Relaxed structures: MgCdZnO3

Biaxial strain was applied to MgCdZnO3 in the (001) plane. Positive strain is tensile. Indices refer to the conventional cell of the ordered crystal (Cm). The atoms and the rest of the lattice relaxed, so that the only stress is the imposed one.

MgCdZnO3 (Cm), relaxed in LDA (CP2K):
{"group": "Cm", "cell": {"a": 12.254, "b": 3.313, "c": 7.939, "beta": 105.55}, "sites": [["Cd", "2a", 0.106, 0, 0.2188], ["Cd", "2a", 0.2761, 0.5, 0.5631], ["Mg", "2a", 0.0507, 0, 0.6206], ["Mg", "2a", 0.4447, 0, 0.8885], ["O", "2a", 0.0976, 0.5, 0.0441], ["O", "2a", 0.1411, 0.5, 0.6918], ["O", "2a", 0.2729, 0, 0.3907], ["O", "2a", 0.3211, 0, 0.0128], ["O", "2a", 0.4372, 0.5, 0.7552], ["O", "2a", 0.4764, 0.5, 0.3604], ["Zn", "2a", 0.226, 0.5, 0.9445], ["Zn", "2a", 0.3896, 0, 0.2701]]}

MgCdZnO3 (Cm), +0.5% biaxial strain in the (001) plane, relaxed in r2SCAN (VASP):
{"group": "Cm", "cell": {"a": 12.404, "b": 3.357, "c": 7.954, "beta": 105.1}, "sites": [["Cd", "2a", 0.1048, 0, 0.2185], ["Cd", "2a", 0.2783, 0.5, 0.5645], ["Mg", "2a", 0.0515, 0, 0.6216], ["Mg", "2a", 0.4465, 0, 0.8878], ["O", "2a", 0.0963, 0.5, 0.0432], ["O", "2a", 0.1394, 0.5, 0.689], ["O", "2a", 0.2708, 0, 0.3901], ["O", "2a", 0.3224, 0, 0.0102], ["O", "2a", 0.4387, 0.5, 0.757], ["O", "2a", 0.4758, 0.5, 0.3638], ["Zn", "2a", 0.2258, 0.5, 0.9439], ["Zn", "2a", 0.3892, 0, 0.2711]]}

MgCdZnO3 (Cm), +0.5% biaxial strain in the (001) plane, relaxed in PBEsol (VASP):
{"group": "Cm", "cell": {"a": 12.387, "b": 3.359, "c": 7.943, "beta": 105.21}, "sites": [["Cd", "2a", 0.1049, 0, 0.2184], ["Cd", "2a", 0.278, 0.5, 0.5646], ["Mg", "2a", 0.0517, 0, 0.6208], ["Mg", "2a", 0.446, 0, 0.8881], ["O", "2a", 0.097, 0.5, 0.0442], ["O", "2a", 0.1399, 0.5, 0.6894], ["O", "2a", 0.2708, 0, 0.3911], ["O", "2a", 0.3217, 0, 0.0106], ["O", "2a", 0.4386, 0.5, 0.7565], ["O", "2a", 0.4755, 0.5, 0.3618], ["Zn", "2a", 0.2263, 0.5, 0.944], ["Zn", "2a", 0.3889, 0, 0.2709]]}

MgCdZnO3 (Cm), +0.5% biaxial strain in the (001) plane, relaxed in LDA (CP2K):
{"group": "Cm", "cell": {"a": 12.316, "b": 3.329, "c": 7.892, "beta": 105.61}, "sites": [["Cd", "2a", 0.1066, 0, 0.2196], ["Cd", "2a", 0.2764, 0.5, 0.5639], ["Mg", "2a", 0.0508, 0, 0.6205], ["Mg", "2a", 0.4447, 0, 0.8888], ["O", "2a", 0.0977, 0.5, 0.0447], ["O", "2a", 0.1406, 0.5, 0.6905], ["O", "2a", 0.2733, 0, 0.3915], ["O", "2a", 0.3202, 0, 0.0114], ["O", "2a", 0.4376, 0.5, 0.7558], ["O", "2a", 0.4759, 0.5, 0.3589], ["Zn", "2a", 0.2258, 0.5, 0.9447], ["Zn", "2a", 0.3896, 0, 0.2703]]}

MgCdZnO3 (Cm), +1% biaxial strain in the (001) plane, relaxed in r2SCAN (VASP):
{"group": "Cm", "cell": {"a": 12.466, "b": 3.374, "c": 7.909, "beta": 105.21}, "sites": [["Cd", "2a", 0.1052, 0, 0.2191], ["Cd", "2a", 0.2784, 0.5, 0.5652], ["Mg", "2a", 0.0515, 0, 0.6217], ["Mg", "2a", 0.4465, 0, 0.8881], ["O", "2a", 0.0965, 0.5, 0.0438], ["O", "2a", 0.1388, 0.5, 0.6877], ["O", "2a", 0.2713, 0, 0.3908], ["O", "2a", 0.3217, 0, 0.0088], ["O", "2a", 0.4391, 0.5, 0.7576], ["O", "2a", 0.4753, 0.5, 0.3624], ["Zn", "2a", 0.2257, 0.5, 0.944], ["Zn", "2a", 0.3892, 0, 0.2713]]}

MgCdZnO3 (Cm), +1% biaxial strain in the (001) plane, relaxed in PBEsol (VASP):
{"group": "Cm", "cell": {"a": 12.448, "b": 3.376, "c": 7.897, "beta": 105.31}, "sites": [["Cd", "2a", 0.1054, 0, 0.219], ["Cd", "2a", 0.2783, 0.5, 0.5654], ["Mg", "2a", 0.0518, 0, 0.6209], ["Mg", "2a", 0.4461, 0, 0.8885], ["O", "2a", 0.0971, 0.5, 0.0447], ["O", "2a", 0.1394, 0.5, 0.688], ["O", "2a", 0.2713, 0, 0.3919], ["O", "2a", 0.321, 0, 0.0092], ["O", "2a", 0.439, 0.5, 0.7572], ["O", "2a", 0.475, 0.5, 0.3604], ["Zn", "2a", 0.2261, 0.5, 0.9442], ["Zn", "2a", 0.3889, 0, 0.2712]]}

MgCdZnO3 (Cm), +1% biaxial strain in the (001) plane, relaxed in LDA (CP2K):
{"group": "Cm", "cell": {"a": 12.377, "b": 3.345, "c": 7.845, "beta": 105.71}, "sites": [["Cd", "2a", 0.1069, 0, 0.2202], ["Cd", "2a", 0.2766, 0.5, 0.5647], ["Mg", "2a", 0.0509, 0, 0.6206], ["Mg", "2a", 0.4449, 0, 0.889], ["O", "2a", 0.0979, 0.5, 0.0452], ["O", "2a", 0.1401, 0.5, 0.6892], ["O", "2a", 0.2736, 0, 0.3922], ["O", "2a", 0.3196, 0, 0.0099], ["O", "2a", 0.4381, 0.5, 0.7564], ["O", "2a", 0.4753, 0.5, 0.3575], ["Zn", "2a", 0.2258, 0.5, 0.9451], ["Zn", "2a", 0.3896, 0, 0.2705]]}

MgCdZnO3 (Cm), +1.5% biaxial strain in the (001) plane, relaxed in r2SCAN (VASP):
{"group": "Cm", "cell": {"a": 12.527, "b": 3.391, "c": 7.864, "beta": 105.32}, "sites": [["Cd", "2a", 0.1057, 0, 0.2198], ["Cd", "2a", 0.2786, 0.5, 0.566], ["Mg", "2a", 0.0515, 0, 0.6217], ["Mg", "2a", 0.4467, 0, 0.8885], ["O", "2a", 0.0968, 0.5, 0.0443], ["O", "2a", 0.1383, 0.5, 0.6863], ["O", "2a", 0.2717, 0, 0.3916], ["O", "2a", 0.3211, 0, 0.0074], ["O", "2a", 0.4395, 0.5, 0.7583], ["O", "2a", 0.4748, 0.5, 0.361], ["Zn", "2a", 0.2256, 0.5, 0.944], ["Zn", "2a", 0.3892, 0, 0.2716]]}

MgCdZnO3 (Cm), +1.5% biaxial strain in the (001) plane, relaxed in PBEsol (VASP):
{"group": "Cm", "cell": {"a": 12.51, "b": 3.393, "c": 7.85, "beta": 105.42}, "sites": [["Cd", "2a", 0.1059, 0, 0.2197], ["Cd", "2a", 0.2784, 0.5, 0.5662], ["Mg", "2a", 0.0518, 0, 0.621], ["Mg", "2a", 0.4462, 0, 0.8888], ["O", "2a", 0.0973, 0.5, 0.0452], ["O", "2a", 0.1389, 0.5, 0.6867], ["O", "2a", 0.2718, 0, 0.3926], ["O", "2a", 0.3202, 0, 0.0078], ["O", "2a", 0.4394, 0.5, 0.7579], ["O", "2a", 0.4745, 0.5, 0.359], ["Zn", "2a", 0.226, 0.5, 0.9444], ["Zn", "2a", 0.389, 0, 0.2714]]}

MgCdZnO3 (Cm), +1.5% biaxial strain in the (001) plane, relaxed in LDA (CP2K):
{"group": "Cm", "cell": {"a": 12.438, "b": 3.362, "c": 7.797, "beta": 105.8}, "sites": [["Cd", "2a", 0.1072, 0, 0.221], ["Cd", "2a", 0.2769, 0.5, 0.5656], ["Mg", "2a", 0.051, 0, 0.6207], ["Mg", "2a", 0.4453, 0, 0.8893], ["O", "2a", 0.0983, 0.5, 0.0458], ["O", "2a", 0.1395, 0.5, 0.6878], ["O", "2a", 0.2739, 0, 0.393], ["O", "2a", 0.3189, 0, 0.0084], ["O", "2a", 0.4385, 0.5, 0.757], ["O", "2a", 0.4746, 0.5, 0.356], ["Zn", "2a", 0.2258, 0.5, 0.9453], ["Zn", "2a", 0.3894, 0, 0.2707]]}

MgCdZnO3 (Cm), +1.5% biaxial strain in the (001) plane, other dimensions held, relaxed in r2SCAN (VASP):
{"group": "Cm", "cell": {"a": 12.527, "b": 3.391, "c": 8.006, "beta": 105.22}, "sites": [["Cd", "2a", 0.1053, 0, 0.2182], ["Cd", "2a", 0.2783, 0.5, 0.5643], ["Mg", "2a", 0.0515, 0, 0.6217], ["Mg", "2a", 0.4464, 0, 0.8879], ["O", "2a", 0.0962, 0.5, 0.0437], ["O", "2a", 0.1396, 0.5, 0.6886], ["O", "2a", 0.2709, 0, 0.3907], ["O", "2a", 0.3221, 0, 0.0102], ["O", "2a", 0.4387, 0.5, 0.7568], ["O", "2a", 0.476, 0.5, 0.3626], ["Zn", "2a", 0.2254, 0.5, 0.9441], ["Zn", "2a", 0.3889, 0, 0.2717]]}

MgCdZnO3 (Cm), +1.5% biaxial strain in the (001) plane, other dimensions held, relaxed in PBEsol (VASP):
{"group": "Cm", "cell": {"a": 12.51, "b": 3.393, "c": 7.996, "beta": 105.34}, "sites": [["Cd", "2a", 0.1056, 0, 0.2183], ["Cd", "2a", 0.2782, 0.5, 0.5645], ["Mg", "2a", 0.0518, 0, 0.6208], ["Mg", "2a", 0.4458, 0, 0.8883], ["O", "2a", 0.0968, 0.5, 0.0447], ["O", "2a", 0.1402, 0.5, 0.6889], ["O", "2a", 0.2711, 0, 0.3919], ["O", "2a", 0.3212, 0, 0.0106], ["O", "2a", 0.4387, 0.5, 0.7565], ["O", "2a", 0.4757, 0.5, 0.3605], ["Zn", "2a", 0.2255, 0.5, 0.944], ["Zn", "2a", 0.3887, 0, 0.2716]]}

MgCdZnO3 (Cm), +1.5% biaxial strain in the (001) plane, other dimensions held, relaxed in LDA (CP2K):
{"group": "Cm", "cell": {"a": 12.439, "b": 3.362, "c": 7.946, "beta": 105.75}, "sites": [["Cd", "2a", 0.1067, 0, 0.2193], ["Cd", "2a", 0.2769, 0.5, 0.5639], ["Mg", "2a", 0.0512, 0, 0.6206], ["Mg", "2a", 0.4449, 0, 0.889], ["O", "2a", 0.0977, 0.5, 0.0453], ["O", "2a", 0.1412, 0.5, 0.6901], ["O", "2a", 0.2731, 0, 0.3921], ["O", "2a", 0.3198, 0, 0.0114], ["O", "2a", 0.438, 0.5, 0.7557], ["O", "2a", 0.4757, 0.5, 0.3576], ["Zn", "2a", 0.2253, 0.5, 0.9449], ["Zn", "2a", 0.389, 0, 0.2709]]}
